Relaxed structures: ZrMoN

In ZrMoN, every Mo atom was replaced by Cr or Ru. Each began in the structure of ZrMoN, and the atoms and the lattice relaxed within its symmetry.

ZrMoN (P4/nmm), relaxed in BLYP (Quantum ESPRESSO):
{"group": "P4/nmm", "origin": 2, "cell": {"a": 3.265, "c": 7.934}, "sites": [["Mo", "2c", 0.25, 0.25, 0.4167], ["N", "2c", 0.25, 0.25, 0.1359], ["Zr", "2c", 0.25, 0.25, 0.8454]]}

ZrMoN (P4/nmm), relaxed in r2SCAN-L (VASP):
{"group": "P4/nmm", "origin": 2, "cell": {"a": 3.222, "c": 7.83}, "sites": [["Mo", "2c", 0.25, 0.25, 0.4154], ["N", "2c", 0.25, 0.25, 0.1341], ["Zr", "2c", 0.25, 0.25, 0.8433]]}

ZrMoN (P4/nmm), relaxed in SCAN (VASP):
{"group": "P4/nmm", "origin": 2, "cell": {"a": 3.211, "c": 7.803}, "sites": [["Mo", "2c", 0.25, 0.25, 0.416], ["N", "2c", 0.25, 0.25, 0.1343], ["Zr", "2c", 0.25, 0.25, 0.8435]]}

ZrCrN (P4/nmm), relaxed in PBEsol (our DFT code):
{"group": "P4/nmm", "origin": 2, "cell": {"a": 3.132, "c": 7.279}, "sites": [["Cr", "2c", 0.25, 0.25, 0.4252], ["N", "2c", 0.25, 0.25, 0.1491], ["Zr", "2c", 0.25, 0.25, 0.8349]]}

ZrCrN (P4/nmm), relaxed in SCAN (VASP):
{"group": "P4/nmm", "origin": 2, "cell": {"a": 3.135, "c": 7.37}, "sites": [["Cr", "2c", 0.25, 0.25, 0.427], ["N", "2c", 0.25, 0.25, 0.1462], ["Zr", "2c", 0.25, 0.25, 0.8309]]}

ZrCrN (P4/nmm), relaxed in HSE06 (our DFT code):
{"group": "P4/nmm", "origin": 2, "cell": {"a": 3.117, "c": 7.385}, "sites": [["Cr", "2c", 0.25, 0.25, 0.427], ["N", "2c", 0.25, 0.25, 0.1451], ["Zr", "2c", 0.25, 0.25, 0.8309]]}

ZrRuN (P4/nmm), unstable to distortion according to a learned potential, relaxed in r2SCAN (our DFT code):
{"group": "P4/nmm", "origin": 2, "cell": {"a": 3.143, "c": 7.794}, "sites": [["N", "2c", 0.25, 0.25, 0.1322], ["Ru", "2c", 0.25, 0.25, 0.4004], ["Zr", "2c", 0.25, 0.25, 0.8369]]}

ZrRuN (P4/nmm), unstable to distortion according to a learned potential, relaxed in PBEsol (our DFT code):
{"group": "P4/nmm", "origin": 2, "cell": {"a": 3.129, "c": 7.706}, "sites": [["N", "2c", 0.25, 0.25, 0.1337], ["Ru", "2c", 0.25, 0.25, 0.401], ["Zr", "2c", 0.25, 0.25, 0.8398]]}

ZrRuN (P4/nmm), unstable to distortion according to a learned potential, relaxed in BLYP (Quantum ESPRESSO):
{"group": "P4/nmm", "origin": 2, "cell": {"a": 3.196, "c": 7.962}, "sites": [["N", "2c", 0.25, 0.25, 0.1328], ["Ru", "2c", 0.25, 0.25, 0.4003], ["Zr", "2c", 0.25, 0.25, 0.8391]]}

ZrRuN (P4/nmm), unstable to distortion according to a learned potential, relaxed in r2SCAN-L (VASP):
{"group": "P4/nmm", "origin": 2, "cell": {"a": 3.152, "c": 7.833}, "sites": [["N", "2c", 0.25, 0.25, 0.1317], ["Ru", "2c", 0.25, 0.25, 0.4003], ["Zr", "2c", 0.25, 0.25, 0.8376]]}

ZrRuN (P4/nmm), unstable to distortion according to a learned potential, relaxed in SCAN (VASP):
{"group": "P4/nmm", "origin": 2, "cell": {"a": 3.137, "c": 7.783}, "sites": [["N", "2c", 0.25, 0.25, 0.1322], ["Ru", "2c", 0.25, 0.25, 0.4009], ["Zr", "2c", 0.25, 0.25, 0.8354]]}

ZrRuN (P4/nmm), unstable to distortion according to a learned potential, relaxed in HSE06 (our DFT code):
{"group": "P4/nmm", "origin": 2, "cell": {"a": 3.125, "c": 7.768}, "sites": [["N", "2c", 0.25, 0.25, 0.1311], ["Ru", "2c", 0.25, 0.25, 0.3993], ["Zr", "2c", 0.25, 0.25, 0.8362]]}

ZrRuN (P4/nmm), unstable to distortion according to a learned potential, relaxed in optB88-vdW (CP2K):
{"group": "P4/nmm", "origin": 2, "cell": {"a": 3.168, "c": 7.854}, "sites": [["N", "2c", 0.25, 0.25, 0.1322], ["Ru", "2c", 0.25, 0.25, 0.401], ["Zr", "2c", 0.25, 0.25, 0.8387]]}
